Tetragonal Ir2TiCuAl2 from first principles

Ir2TiCuAl2 was derived from Ru2NiCuAl2 (P4mm; itself made from RuAl by substitution) by replacing Ru by Ir, then replacing Ni by Ti.

VASP relaxed the cell in PBEsol, with PBE PAW potentials (Al, Ti_sv, Cu, Ir), a 500 eV cutoff, Gaussian smearing of 0.1 eV. A copy was also relaxed with the machine-learned potential PET-OMat-S.

Computing times, on virtual CPUs of a shared Intel Xeon server
Method | k-points | One run
PBEsol (VASP) | 10×10×2 | 2 min on 4 CPUs
PET-OMat-S | n/a | under 1 s on 1 CPU
One run is the wall time to compute the 12-atom cell from scratch, at fixed geometry with those k-points, plus any analysis of its bands, orbitals and charges, which differs between methods.

The density of states is a broadened average over interpolated bands, and can be 20% or more from the value at the Fermi level itself.

The crystal is tetragonal, P4mm (No. 99), with a = 2.954 Å, c = 19.134 Å. Its sites are Al 1a (0, 0, 0.9783), 1a (0, 0, 0.1755), 1a (0, 0, 0.3340), 1a (0, 0, 0.6687); Ti 1b (1/2, 1/2, 0.0783), 1b (1/2, 1/2, 0.4293); Cu 1a (0, 0, 0.5108), 1a (0, 0, 0.8261); Ir 1b (1/2, 1/2, 0.2546), 1b (1/2, 1/2, 0.5905), 1b (1/2, 1/2, 0.7470), 1b (1/2, 1/2, 0.9069).

Property | Method and value
Formation energy (eV/atom) | PBEsol gives −0.431, PET-OMat-S gives −0.452
Volume per atom (Å³) | PBEsol gives 13.92, PET-OMat-S gives 14.38
Bulk modulus (GPa) | PET-OMat-S gives 162
Density of states within 0.4 eV of E_F (states/eV per atom) | PBEsol gives 0.82

It has no band gap in PBEsol, and the states at the Fermi level are mainly Ir d and Ti d.

At 0 K, PET-OMat-S finds a vibration that is very soft or unstable.